Relaxed structures: NaI

In NaI, a fraction x of the I atoms was replaced by Br. Every composition used one cell of 8 atoms with 4 of these sites, and the atoms and the lattice relaxed.

NaI (Fm-3m), relaxed in PBEsol (Quantum ESPRESSO):
{"group": "Fm-3m", "cell": {"a": 6.409}, "sites": [["I", "4b", 0, 0, 0.5], ["Na", "4a", 0, 0, 0]]}

NaI (Fm-3m), relaxed in LDA (VASP):
{"group": "Fm-3m", "cell": {"a": 6.258}, "sites": [["I", "4b", 0, 0, 0.5], ["Na", "4a", 0, 0, 0]]}

NaI (Fm-3m), relaxed in TPSS (VASP):
{"group": "Fm-3m", "cell": {"a": 6.509}, "sites": [["I", "4b", 0, 0, 0.5], ["Na", "4a", 0, 0, 0]]}

Na4I3Br (Pm-3m), relaxed in PBEsol (Quantum ESPRESSO):
{"group": "Pm-3m", "cell": {"a": 6.309}, "sites": [["Br", "1b", 0.5, 0.5, 0.5], ["I", "3d", 0, 0, 0.5], ["Na", "1a", 0, 0, 0], ["Na", "3c", 0, 0.5, 0.5]]}

Na4I3Br (Pm-3m), relaxed in LDA (VASP):
{"group": "Pm-3m", "cell": {"a": 6.157}, "sites": [["Br", "1b", 0.5, 0.5, 0.5], ["I", "3d", 0, 0, 0.5], ["Na", "1a", 0, 0, 0], ["Na", "3c", 0, 0.5, 0.5]]}

Na4I3Br (Pm-3m), relaxed in TPSS (VASP):
{"group": "Pm-3m", "cell": {"a": 6.421}, "sites": [["Br", "1b", 0.5, 0.5, 0.5], ["I", "3d", 0, 0, 0.5], ["Na", "1a", 0, 0, 0], ["Na", "3c", 0, 0.5, 0.5]]}

Na2IBr (P4/mmm), relaxed in TPSS (VASP):
{"group": "P4/mmm", "cell": {"a": 4.463, "c": 6.295}, "sites": [["Br", "1b", 0, 0, 0.5], ["I", "1c", 0.5, 0.5, 0], ["Na", "1a", 0, 0, 0], ["Na", "1d", 0.5, 0.5, 0.5]]}

Na4IBr3 (Pm-3m), relaxed in LDA (VASP):
{"group": "Pm-3m", "cell": {"a": 5.92}, "sites": [["Br", "3c", 0, 0.5, 0.5], ["I", "1a", 0, 0, 0], ["Na", "1b", 0.5, 0.5, 0.5], ["Na", "3d", 0, 0, 0.5]]}

Na4IBr3 (Pm-3m), relaxed in TPSS (VASP):
{"group": "Pm-3m", "cell": {"a": 6.169}, "sites": [["Br", "3c", 0, 0.5, 0.5], ["I", "1a", 0, 0, 0], ["Na", "1b", 0.5, 0.5, 0.5], ["Na", "3d", 0, 0, 0.5]]}

NaBr (Fm-3m), relaxed in LDA (VASP):
{"group": "Fm-3m", "cell": {"a": 5.779}, "sites": [["Br", "4b", 0, 0, 0.5], ["Na", "4a", 0, 0, 0]]}

NaBr (Fm-3m), relaxed in TPSS (VASP):
{"group": "Fm-3m", "cell": {"a": 6.031}, "sites": [["Br", "4b", 0, 0, 0.5], ["Na", "4a", 0, 0, 0]]}
